Relaxed structures: B3P2N

In B3P2N, one N atom in 8 was replaced by C, O or S. All runs used one cell of 48 atoms, in which the atoms and the lattice relaxed.

C substituting for N in B3P2N (Cmc21), 1 in 8, relaxed in PBEsol:
48
Lattice="4.4658 2.5783 -4.9191 -4.4718 -2.5818 -4.9265 -4.4741 7.7494 0" pbc="T T T"
B -0.164 1.628 -7.563
B -4.652 4.203 -7.571
B -1.437 -0.587 -7.279
B -2.718 1.632 -7.279
B -1.459 4.58 -7.289
B -2.729 6.779 -7.289
N -1.39 0.92 -6.789
P 1.484 0.891 -6.761
P 0.023 3.423 -6.761
P -2.999 3.494 -6.764
P -4.439 5.988 -6.764
N -1.395 6.083 -6.795
B -1.32 0.96 -5.11
B -5.802 3.539 -5.109
B 3.16 3.547 -5.094
B -1.331 6.12 -5.107
B -3.251 -1.621 -4.829
B -4.52 0.579 -4.829
B 1.228 0.96 -4.829
B -0.046 3.166 -4.829
B -3.252 3.543 -4.83
B -4.523 5.745 -4.83
B 1.217 6.116 -4.826
B -0.061 8.329 -4.826
N -4.56 -0.91 -4.302
P -1.532 -0.839 -4.305
P -6.002 1.748 -4.306
P -2.984 1.676 -4.305
N -0.096 1.667 -4.35
P 2.938 1.755 -4.282
N -4.58 4.244 -4.33
P -7.453 4.26 -4.306
P -1.531 4.331 -4.299
P 1.497 4.25 -4.282
P -2.981 6.841 -4.299
N -0.111 6.824 -4.332
B -0.158 1.631 -2.668
B -4.643 4.207 -2.65
B -1.461 -0.604 -2.385
B -2.745 1.62 -2.385
B -1.444 4.574 -2.362
B -2.726 6.795 -2.362
N -1.4 6.08 -1.868
C -1.369 0.932 -1.838
P 1.485 0.921 -1.838
P 0.048 3.409 -1.838
P -2.997 3.494 -1.843
P -4.438 5.99 -1.843

O substituting for N in B3P2N (Cmc21), 1 in 8, relaxed in PBEsol:
48
Lattice="4.4416 2.5643 -4.9588 -4.4565 -2.573 -4.977 -4.4835 7.7657 0" pbc="T T T"
B -0.157 1.635 -7.559
B -4.646 4.22 -7.644
B -1.454 4.585 -7.357
B -2.734 6.803 -7.357
B -1.458 -0.605 -7.318
B -2.747 1.629 -7.318
N -1.415 6.086 -6.856
N -1.404 0.915 -6.843
P 1.497 0.908 -6.807
P 0.04 3.431 -6.807
P -3 3.502 -6.822
P -4.445 6.005 -6.822
B -1.338 0.953 -5.174
B -5.793 3.558 -5.16
B -1.347 6.125 -5.147
B -3.267 -1.63 -4.871
B -4.54 0.574 -4.871
B 1.231 0.953 -4.878
B -0.054 3.178 -4.878
B -3.259 3.562 -4.883
B -4.523 5.751 -4.883
B 1.191 6.12 -4.864
B -0.083 8.326 -4.864
B 3.126 3.53 -4.721
P -1.53 -0.864 -4.393
P -3.008 1.696 -4.393
N -0.097 1.669 -4.422
N -4.575 4.261 -4.376
N -0.13 6.828 -4.373
N -4.53 -0.89 -4.265
P 2.927 1.712 -4.284
P -5.996 1.77 -4.346
P -7.444 4.276 -4.346
P -1.54 4.336 -4.334
P 1.451 4.268 -4.284
P -2.993 6.853 -4.334
B -0.166 1.63 -2.791
B -4.638 4.225 -2.668
B -1.43 -0.602 -2.477
B -2.731 1.651 -2.477
B -1.453 4.591 -2.382
B -2.728 6.8 -2.382
O -1.4 0.917 -2.228
P -2.983 3.492 -1.856
P -4.445 6.025 -1.856
N -1.407 6.091 -1.887
P 1.427 0.892 -1.849
P -0.008 3.378 -1.849

S substituting for N in B3P2N (Cmc21), 1 in 8, relaxed in PBEsol:
48
Lattice="4.4818 2.5876 -4.9507 -4.479 -2.586 -4.9472 -4.5291 7.8446 0" pbc="T T T"
B -0.152 1.656 -7.567
B -4.694 4.263 -7.615
B -1.413 -0.586 -7.289
B -2.724 1.685 -7.289
B -1.503 4.646 -7.334
B -2.767 6.835 -7.334
N -1.39 0.94 -6.811
P -0.047 3.465 -6.798
P -3.038 3.559 -6.802
P -4.475 6.049 -6.802
N -1.428 6.149 -6.836
P -3.061 8.686 -6.798
B -1.322 0.98 -5.122
B -5.838 3.603 -5.137
B -1.36 6.188 -5.136
B 1.259 0.959 -4.87
B -0.05 3.225 -4.87
B -3.286 3.607 -4.868
B 3.165 3.57 -4.876
B -4.558 5.81 -4.868
B 1.197 6.185 -4.85
B -0.084 8.404 -4.85
B -3.261 -1.632 -4.846
B -4.553 0.607 -4.846
P -1.519 -0.861 -4.372
P -3.015 1.73 -4.372
N -0.061 1.708 -4.406
N -4.611 4.311 -4.36
N -0.136 6.894 -4.358
N -4.557 -0.888 -4.279
P 2.97 1.727 -4.275
P -6.036 1.804 -4.327
P -7.495 4.33 -4.327
P 1.47 4.323 -4.275
P -1.554 4.387 -4.327
P -3.016 6.92 -4.327
B 0.011 1.749 -2.801
B -4.686 4.267 -2.665
B -1.448 -0.827 -2.456
B -2.95 1.774 -2.456
B -1.47 4.635 -2.385
B -2.76 6.869 -2.385
S -1.415 0.926 -1.87
N -1.435 6.145 -1.889
P 1.516 0.912 -1.846
P 0.038 3.472 -1.846
P -3.046 3.581 -1.845
P -4.46 6.031 -1.845
